Relaxed structures: CaGa4O7

In CaGa4O7, one Ga atom in 8 (site 2 of 2) was replaced by V, W or Ir. All runs used one cell of 24 atoms, in which the atoms and the lattice relaxed.

CaGa4O7 (C2/c), relaxed in SG4 (VASP):
{"group": "C2/c", "cell": {"a": 13.135, "b": 9.136, "c": 5.617, "beta": 104.89}, "sites": [["Ca", "4e", 0, 0.2059, 0.75], ["Ga", "8f", 0.1204, 0.4362, 0.2412], ["Ga", "8f", 0.1601, 0.0853, 0.3146], ["O", "4e", 0, 0.4627, 0.75], ["O", "8f", 0.1131, 0.2492, 0.1337], ["O", "8f", 0.1139, 0.0664, 0.595], ["O", "8f", 0.1925, 0.4377, 0.5782]]}

CaGa4O7 (C2/c), relaxed in PBE0 (our DFT code):
{"group": "C2/c", "cell": {"a": 13.131, "b": 9.138, "c": 5.623, "beta": 104.7}, "sites": [["Ca", "4e", 0, 0.208, 0.75], ["Ga", "8f", 0.1212, 0.4362, 0.2448], ["Ga", "8f", 0.1597, 0.0847, 0.3146], ["O", "4e", 0, 0.4653, 0.75], ["O", "8f", 0.1133, 0.2495, 0.1379], ["O", "8f", 0.1142, 0.0662, 0.5954], ["O", "8f", 0.1934, 0.4405, 0.5789]]}

V substituting for Ga (site 2 of 2) in CaGa4O7 (C2/c), 1 in 8, spin-polarized, relaxed in HSE06 (our DFT code):
24
Lattice="1.4534 0.0006 -5.4528 -6.562 -4.5488 -0.0197 -6.6109 4.6195 -0.0339" pbc="T T T"
O -2.687 0.583 -5.058
O -10.357 -0.558 -4.975
O -3.875 -2.229 -4.726
Ga -0.913 0.779 -4.46
Ga -3.898 -0.514 -4.161
Ga -7.089 -0.553 -4.084
O -5.5 0.374 -4.118
Ca -5.528 2.719 -4.119
V -10.081 0.869 -3.776
O -7.106 -2.267 -3.517
O -0.652 -0.605 -3.265
O -8.275 0.544 -3.165
O -3.423 -0.512 -2.334
O -11.097 0.659 -2.211
O -4.573 2.323 -2.009
Ga -1.649 -0.775 -1.734
Ca -6.213 -2.641 -1.39
O -6.211 -0.279 -1.374
Ga -7.815 0.618 -1.352
Ga -4.609 0.616 -1.428
Ga -10.798 -0.731 -1.039
O -7.904 2.338 -0.8
O -1.364 0.598 -0.533
O -9.018 -0.499 -0.449

V substituting for Ga (site 2 of 2) in CaGa4O7 (C2/c), 1 in 8, spin-polarized, relaxed in PBEsol (our DFT code):
24
Lattice="1.4607 -0.0024 -5.4457 -6.5445 -4.5337 -0.0088 -6.598 4.6109 -0.0189" pbc="T T T"
O -2.679 0.615 -5.054
O -10.326 -0.519 -4.944
O -3.876 -2.235 -4.715
Ga -0.896 0.776 -4.458
Ga -3.89 -0.499 -4.169
O -5.489 0.406 -4.08
Ca -5.501 2.738 -4.111
Ga -7.067 -0.558 -4.04
V -10.066 0.888 -3.747
O -7.066 -2.275 -3.466
O -0.629 -0.62 -3.266
O -8.281 0.54 -3.137
O -3.419 -0.532 -2.334
O -11.044 0.685 -2.183
O -4.575 2.333 -2.026
Ga -1.641 -0.783 -1.738
Ca -6.191 -2.65 -1.375
Ga -4.602 0.62 -1.444
O -6.194 -0.306 -1.344
Ga -7.796 0.613 -1.319
Ga -10.756 -0.73 -1.013
O -7.877 2.335 -0.76
O -1.344 0.597 -0.535
O -8.976 -0.541 -0.424

V substituting for Ga (site 2 of 2) in CaGa4O7 (C2/c), 1 in 8, spin-polarized, relaxed in r2SCAN (our DFT code):
24
Lattice="1.4544 -0.0033 -5.4489 -6.5417 -4.5292 -0.0164 -6.604 4.619 -0.0275" pbc="T T T"
O -10.332 -0.539 -4.974
O -2.684 0.605 -5.049
O -3.866 -2.213 -4.73
Ga -0.91 0.78 -4.451
Ga -3.89 -0.5 -4.156
Ga -7.069 -0.543 -4.073
O -5.487 0.394 -4.11
Ca -5.521 2.732 -4.112
V -10.058 0.889 -3.771
O -7.085 -2.253 -3.496
O -0.649 -0.605 -3.254
O -8.251 0.562 -3.159
O -3.422 -0.52 -2.326
O -11.066 0.679 -2.201
O -4.562 2.324 -2.018
Ga -1.65 -0.779 -1.727
Ca -6.193 -2.636 -1.385
O -6.196 -0.28 -1.368
Ga -4.599 0.621 -1.426
Ga -7.796 0.622 -1.344
Ga -10.765 -0.719 -1.035
O -7.9 2.337 -0.781
O -1.359 0.592 -0.522
O -8.987 -0.511 -0.446

V substituting for Ga (site 2 of 2) in CaGa4O7 (C2/c), 1 in 8, spin-polarized, relaxed in PBE0 (our DFT code):
24
Lattice="1.453 0.0006 -5.4516 -6.5579 -4.5471 -0.0192 -6.6081 4.6194 -0.0335" pbc="T T T"
O -2.685 0.585 -5.057
O -10.351 -0.558 -4.973
O -3.871 -2.227 -4.726
Ga -0.912 0.779 -4.459
Ga -3.894 -0.513 -4.16
Ga -7.085 -0.552 -4.084
O -5.496 0.375 -4.114
Ca -5.525 2.718 -4.118
V -10.076 0.871 -3.775
O -7.1 -2.266 -3.515
O -0.652 -0.605 -3.265
O -8.27 0.545 -3.164
O -3.421 -0.511 -2.333
O -11.093 0.66 -2.21
O -4.571 2.323 -2.009
Ga -1.647 -0.774 -1.732
Ca -6.209 -2.638 -1.389
O -6.208 -0.278 -1.37
Ga -7.812 0.619 -1.353
Ga -4.606 0.617 -1.427
Ga -10.793 -0.73 -1.038
O -7.901 2.338 -0.799
O -1.362 0.598 -0.532
O -9.014 -0.498 -0.449

W substituting for Ga (site 2 of 2) in CaGa4O7 (C2/c), 1 in 8, spin-polarized, relaxed in HSE06 (our DFT code):
24
Lattice="1.4617 -0.0248 -5.5548 -6.465 -4.371 -0.0043 -6.6946 4.7003 -0.0248" pbc="T T T"
O -10.25 -0.244 -5.162
O -2.666 0.624 -5.204
O -4.121 -2.086 -4.753
Ga -0.874 0.735 -4.578
Ga -3.947 -0.314 -4.252
Ca -5.575 2.901 -4.254
Ga -7.103 -0.462 -4.083
O -5.551 0.552 -4.128
W -10.183 1.15 -3.829
O -7.002 -2.181 -3.543
O -0.647 -0.62 -3.337
O -8.447 0.342 -3.082
O -3.431 -0.357 -2.44
O -4.608 2.475 -2.076
O -10.715 1.16 -1.961
Ga -1.686 -0.812 -1.829
Ca -6.149 -2.531 -1.452
Ga -4.601 0.76 -1.486
O -6.188 -0.154 -1.363
Ga -7.825 0.695 -1.346
Ga -10.622 -0.465 -1.059
O -7.905 2.429 -0.858
O -1.378 0.529 -0.573
O -8.901 -0.471 -0.36

W substituting for Ga (site 2 of 2) in CaGa4O7 (C2/c), 1 in 8, spin-polarized, relaxed in PBEsol (our DFT code):
24
Lattice="1.4749 -0.0193 -5.5335 -6.4492 -4.3471 0.0194 -6.7035 4.712 -0.0158" pbc="T T T"
O -2.655 0.687 -5.188
O -10.252 -0.16 -5.107
O -4.103 -2.069 -4.726
Ga -0.855 0.746 -4.566
Ga -3.943 -0.271 -4.26
Ca -5.582 2.94 -4.226
O -5.549 0.604 -4.088
Ga -7.087 -0.439 -4.026
W -10.151 1.21 -3.777
O -6.972 -2.156 -3.477
O -0.604 -0.604 -3.312
O -8.453 0.375 -3.039
O -3.439 -0.358 -2.439
O -4.643 2.502 -2.093
O -10.687 1.203 -1.925
Ga -1.694 -0.839 -1.836
Ga -4.605 0.779 -1.501
Ca -6.132 -2.55 -1.43
O -6.18 -0.174 -1.316
Ga -7.81 0.705 -1.285
Ga -10.609 -0.441 -1.024
O -7.882 2.445 -0.809
O -1.362 0.515 -0.576
O -8.885 -0.505 -0.331

W substituting for Ga (site 2 of 2) in CaGa4O7 (C2/c), 1 in 8, spin-polarized, relaxed in r2SCAN (our DFT code):
24
Lattice="1.4594 -0.0237 -5.5443 -6.4441 -4.3487 -0.0007 -6.6901 4.7016 -0.0273" pbc="T T T"
O -10.247 -0.192 -5.172
O -2.666 0.661 -5.196
O -4.122 -2.061 -4.751
Ga -0.874 0.742 -4.569
Ga -3.947 -0.287 -4.255
Ca -5.58 2.92 -4.253
Ga -7.091 -0.446 -4.064
O -5.55 0.58 -4.118
W -10.154 1.186 -3.827
O -6.982 -2.16 -3.518
O -0.634 -0.605 -3.317
O -8.441 0.345 -3.062
O -3.434 -0.357 -2.441
O -4.61 2.485 -2.095
O -10.653 1.191 -1.949
Ga -1.694 -0.824 -1.827
Ca -6.118 -2.542 -1.454
Ga -4.595 0.772 -1.492
O -6.172 -0.16 -1.349
Ga -7.807 0.694 -1.326
Ga -10.59 -0.446 -1.063
O -7.884 2.43 -0.848
O -1.375 0.517 -0.568
O -8.878 -0.492 -0.352

W substituting for Ga (site 2 of 2) in CaGa4O7 (C2/c), 1 in 8, spin-polarized, relaxed in PBE0 (our DFT code):
24
Lattice="1.4604 -0.0265 -5.5538 -6.4573 -4.3647 -0.0051 -6.6929 4.7027 -0.0244" pbc="T T T"
O -10.245 -0.236 -5.165
O -2.665 0.629 -5.202
O -4.119 -2.081 -4.753
Ga -0.873 0.733 -4.577
Ga -3.945 -0.31 -4.25
Ca -5.574 2.903 -4.253
Ga -7.099 -0.459 -4.082
O -5.548 0.556 -4.127
W -10.178 1.157 -3.829
O -6.994 -2.177 -3.542
O -0.648 -0.624 -3.338
O -8.444 0.339 -3.08
O -3.43 -0.354 -2.438
O -4.604 2.478 -2.077
O -10.703 1.169 -1.959
Ga -1.685 -0.812 -1.829
Ca -6.139 -2.526 -1.453
Ga -4.597 0.764 -1.485
O -6.183 -0.151 -1.362
Ga -7.82 0.699 -1.345
Ga -10.613 -0.456 -1.06
O -7.898 2.432 -0.858
O -1.377 0.53 -0.574
O -8.895 -0.467 -0.359

Ir substituting for Ga (site 2 of 2) in CaGa4O7 (C2/c), 1 in 8, relaxed in HSE06 (our DFT code):
24
Lattice="1.4247 0.0147 -5.5355 -6.4631 -4.3435 -0.0159 -6.6936 4.6764 -0.103" pbc="T T T"
O -10.413 0.016 -5.302
O -2.722 0.685 -5.216
O -4.155 -2.054 -4.897
Ga -0.932 0.759 -4.596
Ga -3.993 -0.333 -4.315
Ca -5.519 2.93 -4.293
O -5.569 0.593 -4.153
Ga -7.115 -0.433 -4.044
Ir -10.073 1.302 -3.851
O -6.975 -2.165 -3.568
O -0.637 -0.605 -3.357
O -8.483 0.277 -3.035
O -3.445 -0.396 -2.493
O -10.736 1.094 -2.105
O -4.621 2.474 -2.084
Ga -1.691 -0.799 -1.85
Ca -6.148 -2.581 -1.474
Ga -4.598 0.743 -1.53
O -6.193 -0.155 -1.405
Ga -7.83 0.683 -1.339
Ga -10.626 -0.446 -1.07
O -7.915 2.439 -0.917
O -1.454 0.566 -0.636
O -8.943 -0.425 -0.325

Ir substituting for Ga (site 2 of 2) in CaGa4O7 (C2/c), 1 in 8, relaxed in PBEsol (our DFT code):
24
Lattice="1.4509 -0.0144 -5.5288 -6.436 -4.2838 -0.0008 -6.6978 4.6603 -0.0476" pbc="T T T"
O -10.422 0.106 -5.329
O -2.707 0.72 -5.201
O -4.13 -2.057 -4.864
Ga -0.909 0.742 -4.587
Ga -3.965 -0.316 -4.296
Ca -5.5 2.957 -4.259
O -5.537 0.627 -4.104
Ga -7.065 -0.426 -3.96
Ir -10.07 1.292 -3.774
O -6.906 -2.161 -3.491
O -0.622 -0.634 -3.349
O -8.474 0.279 -2.993
O -3.447 -0.384 -2.471
O -4.634 2.498 -2.089
O -10.58 1.185 -1.975
Ga -1.699 -0.819 -1.848
Ga -4.611 0.762 -1.533
Ca -6.074 -2.621 -1.439
O -6.19 -0.18 -1.38
Ga -7.829 0.681 -1.272
Ga -10.588 -0.419 -0.994
O -7.881 2.435 -0.831
O -1.45 0.558 -0.63
O -8.902 -0.479 -0.258

Ir substituting for Ga (site 2 of 2) in CaGa4O7 (C2/c), 1 in 8, relaxed in r2SCAN (our DFT code):
24
Lattice="1.4365 -0.0007 -5.5303 -6.4422 -4.2994 -0.0087 -6.704 4.6768 -0.0783" pbc="T T T"
O -10.412 0.086 -5.322
O -2.717 0.712 -5.201
O -4.165 -2.029 -4.879
Ga -0.925 0.751 -4.585
Ga -3.985 -0.308 -4.3
Ca -5.519 2.955 -4.281
O -5.558 0.622 -4.135
Ga -7.091 -0.416 -4.008
Ir -10.068 1.331 -3.822
O -6.94 -2.147 -3.534
O -0.629 -0.609 -3.339
O -8.477 0.276 -3.014
O -3.445 -0.382 -2.479
O -4.629 2.491 -2.085
O -10.665 1.155 -2.047
Ga -1.699 -0.81 -1.844
Ca -6.108 -2.59 -1.461
Ga -4.598 0.76 -1.525
O -6.184 -0.152 -1.391
Ga -7.82 0.686 -1.315
Ga -10.598 -0.413 -1.039
O -7.91 2.439 -0.883
O -1.455 0.551 -0.622
O -8.918 -0.437 -0.298

Ir substituting for Ga (site 2 of 2) in CaGa4O7 (C2/c), 1 in 8, relaxed in SG4 (VASP):
24
Lattice="1.4565 -0.0093 -5.5348 -6.4456 -4.2946 0.0071 -6.7061 4.6697 -0.0476" pbc="T T T"
O -10.427 0.101 -5.326
O -2.711 0.728 -5.203
O -4.117 -2.048 -4.872
Ga -0.912 0.749 -4.588
Ga -3.967 -0.311 -4.295
Ca -5.509 2.973 -4.264
O -5.54 0.632 -4.113
Ga -7.067 -0.424 -3.954
Ir -10.065 1.3 -3.774
O -6.912 -2.16 -3.496
O -0.63 -0.626 -3.346
O -8.484 0.272 -2.984
O -3.45 -0.377 -2.47
O -4.636 2.501 -2.084
O -10.603 1.179 -1.975
Ga -1.705 -0.824 -1.847
Ga -4.62 0.765 -1.532
Ca -6.088 -2.632 -1.437
O -6.201 -0.176 -1.387
Ga -7.839 0.683 -1.264
Ga -10.595 -0.422 -0.99
O -7.9 2.437 -0.834
O -1.454 0.546 -0.62
O -8.912 -0.475 -0.248

Ir substituting for Ga (site 2 of 2) in CaGa4O7 (C2/c), 1 in 8, relaxed in PBE0 (our DFT code):
24
Lattice="1.4246 0.0139 -5.5335 -6.4604 -4.3438 -0.0158 -6.6898 4.6754 -0.1014" pbc="T T T"
O -10.41 0.013 -5.3
O -2.719 0.686 -5.212
O -4.147 -2.053 -4.896
Ga -0.931 0.758 -4.594
Ga -3.99 -0.333 -4.311
Ca -5.516 2.927 -4.29
O -5.567 0.593 -4.151
Ga -7.111 -0.436 -4.043
Ir -10.069 1.301 -3.848
O -6.97 -2.167 -3.567
O -0.637 -0.606 -3.356
O -8.479 0.273 -3.033
O -3.443 -0.396 -2.49
O -10.731 1.095 -2.101
O -4.617 2.473 -2.082
Ga -1.69 -0.799 -1.848
Ca -6.143 -2.58 -1.473
Ga -4.594 0.743 -1.528
O -6.19 -0.156 -1.405
Ga -7.826 0.682 -1.336
Ga -10.622 -0.447 -1.068
O -7.912 2.438 -0.915
O -1.451 0.566 -0.636
O -8.938 -0.426 -0.324
